Crystal record: Au2N3I (R-3m)

Au2N3I was modelled from Au2O3Cl (R-3m; itself made from Cu2O3Cl by substitution) by replacing Cl by I, then replacing O by N.

PBEsol: plane-wave DFT (VASP), gave the structure
SevenNet-l3i5: machine-learned potential, relaxed for itself

Computing times, on virtual CPUs of a shared server
Method | k-points | One run
PBEsol (VASP) | 6×6×6 | 3.2 min on 2 CPUs
SevenNet-l3i5 | n/a | under 1 s on 1 CPU
One run is the wall time to compute the 12-atom cell from scratch, at fixed geometry with those k-points, plus any analysis of its bands, orbitals and charges, which differs between methods.

An atom moved by 1.3 Å as the cell relaxed, so its bonds may not be those that it was built with. A machine-learned potential finds that this structure, once disturbed, distorts and gains at least 21 meV per atom. The density of states is a broadened average over interpolated bands, and can be 20% or more from the value at the Fermi level itself. The formation energy's elemental references include the I2 molecule.

Property | Method and value
Formation energy (eV/atom) | PBEsol gives 1.138, SevenNet-l3i5 gives 1.240
Volume per atom (Å³) | PBEsol gives 16.45, SevenNet-l3i5 gives 17.42
Density of states within 0.4 eV of E_F (states/eV per atom) | PBEsol gives 0.41

It has no band gap in PBEsol, and the states at the Fermi level are mainly N p, Au d and I p.

At 0 K, SevenNet-l3i5 finds it unstable, with imaginary vibration at the zone centre (down to 69i cm⁻¹). In PBEsol it is unstable against its elements.

The crystal is trigonal (R-3m). Its primitive cell in extended XYZ format, in Å:
12
Lattice="3.2373 1.8691 5.4384 -3.2373 1.8691 5.4384 0 -3.7381 5.4384" pbc="T T T"
N 1.305 -0.754 9.675
N 0 1.507 9.675
N -1.305 -0.754 9.675
N -1.305 0.754 6.641
N 0 -1.507 6.641
N 1.305 0.754 6.641
I 0 0 14.674
I 0 0 1.641
Au 0 0 8.158
Au 1.619 -0.935 5.438
Au 0 1.869 5.438
Au -1.619 -0.935 5.438